Tetragonal Sc2NiAl from first principles

The starting structure is a calculated one from the Alexandria database (agm003191214).

Our DFT code relaxed the cell in r2SCAN, with our DFT code's soft PAW datasets, plane waves to 500 eV, Gaussian smearing of 0.1 eV. That geometry also served for the hybrid HSE06 (our DFT code). A copy was also relaxed with PBEsol (our DFT code) and the machine-learned potential SevenNet-0.

Computing times, on virtual CPUs of a shared AMD EPYC server
Method | k-points | One run
r2SCAN (our DFT code) | 12×12×6 | 27 s on 1 CPU
r2SCAN (VASP) | 12×12×6 | not given
PBEsol (our DFT code) | 12×12×6 | 19 s on 1 CPU
mBEEF (VASP) | 12×12×6 | not given
r2SCAN (our DFT code, second run) | 12×12×6 | 62 s on 1 CPU
HSE06 (our DFT code) | 11×11×6 | 43 s on 4 CPUs
HSEsol (our DFT code) | 11×11×6 | 44 s on 4 CPUs
SevenNet-0 | n/a | under 1 s on 1 CPU
PBEsol+DMFT (w2dynamics) | 10×10×6 | not given
One run is the wall time to compute the 4-atom cell from scratch, at fixed geometry with those k-points, plus any analysis of its bands, orbitals and charges, which differs between methods. DMFT's k-points and times are for primitive cells, which can have fewer atoms, and one run covers its bands and all the iterations of its loop.

The properties listed below are for a state with no moment on Ni. The Fermi velocity is from interpolated bands, which at times puts it 10 to 20% too low. HSE06 tends to make a metal's bands too wide and its moments too large, so a GGA is often nearer to measurement. The density of states is a broadened average over interpolated bands, and can be 20% or more from the value at the Fermi level itself.

Tetragonal, P4/mmm (No. 123), with a = 3.241 Å, c = 6.653 Å
Al 1d (1/2, 1/2, 1/2)
Sc 2g (0, 0, 0.226)
Ni 1c (1/2, 1/2, 0)

Property | Method and value
Formation energy (eV/atom) | r2SCAN gives −0.496, PBEsol gives −0.487, SevenNet-0 gives −0.516
Volume per atom (Å³) | r2SCAN gives 17.47, PBEsol gives 17.08, SevenNet-0 gives 17.67
Bulk modulus (GPa) | PBEsol gives 95, SevenNet-0 gives 71
Density of states at E_F (states/eV per atom) | r2SCAN gives 0.56, HSE06 gives 0.47, PBEsol gives 0.61
Shear modulus (GPa) | PBEsol gives 43, SevenNet-0 gives 23
Debye temperature from elasticity (K) | PBEsol gives 411, SevenNet-0 gives 301
Highest phonon at Γ (cm⁻¹) | PBEsol gives 284, SevenNet-0 gives 213
Mean Fermi velocity (10⁵ m/s) | r2SCAN gives 4.0, HSE06 gives 4.7, PBEsol gives 3.6

It has no band gap in r2SCAN, and the states at the Fermi level are mainly Sc d and Ni d. It has none in HSE06 or HSEsol either. Dynamical mean-field theory (PBEsol+DMFT in w2dynamics; U = 8.5 eV and J = 0.93 eV on Ni d) describes the paramagnet at 600 K. Such results depend on U and J. The paramagnet is a Fermi liquid. It has a mass enhancement of 1.1 and no large unscreened d moment.

At 0 K, PBEsol finds no imaginary vibration at the zone centre, though SevenNet-0 finds it unstable, with imaginary vibration in a supercell of 16 atoms (down to 34i cm⁻¹).